Computed properties of Ta4WMo (Amm2)

Ta4WMo was modelled from W5Mo (Cmmm) by replacing 80% of the W by Ta in an ordered pattern.

How was it computed?
We optimised the atoms and lattice with plane-wave r2SCAN, keeping the symmetry. For comparison we relaxed it with PBEsol and the machine-learned potential PET-OMat-S.

Computing times, on virtual CPUs of a shared AMD EPYC server
Method | k-points | One run
r2SCAN | 12×9×12 | 2.5 min on 1 CPU
PBEsol | 12×9×12 | 98 s on 1 CPU
r2SCAN+SOC | 12×9×12 | 85 s on 4 CPUs
PET-OMat-S | n/a | under 1 s on 1 CPU
One run is the wall time to compute the 6-atom cell from scratch, at fixed geometry with those k-points, plus any analysis of its bands, orbitals and charges, which differs between methods.

The density of states is a broadened average over interpolated bands, and can be 20% or more from the value at the Fermi level itself.

What does the calculation predict?
Formation energy (eV/atom): r2SCAN gives −0.109, PBEsol gives −0.105, PET-OMat-S gives −0.100
Volume per atom (Å³): r2SCAN gives 17.17, PBEsol gives 16.83, PET-OMat-S gives 17.40
Bulk modulus (GPa): PBEsol gives 235, PET-OMat-S gives 211
Density of states within 0.4 eV of E_F (states/eV per atom): r2SCAN gives 0.85, PBEsol gives 0.88
Shear modulus (GPa): PBEsol gives 75, PET-OMat-S gives 55
Debye temperature from elasticity (K): PBEsol gives 279, PET-OMat-S gives 241

It has no band gap in r2SCAN.

What is known of its stability?
At 0 K, r2SCAN finds no imaginary vibration at the zone centre. Its r2SCAN energy of mixing from W5Mo and Ta5Mo in the Cmmm structure is −66 meV/atom.

Where are the atoms?
{"space_group": "Amm2 (No. 38)", "abc_angstrom": [4.64, 3.245, 13.682], "angles": [90, 90, 90], "sites": [["Mo", "2b", 0.5, 0, 0.5006], ["Ta", "2a", 0, 0, 0.9969], ["Ta", "2a", 0, 0, 0.6727], ["W", "2a", 0, 0, 0.3325], ["Ta", "2b", 0.5, 0, 0.837], ["Ta", "2b", 0.5, 0, 0.1602]]}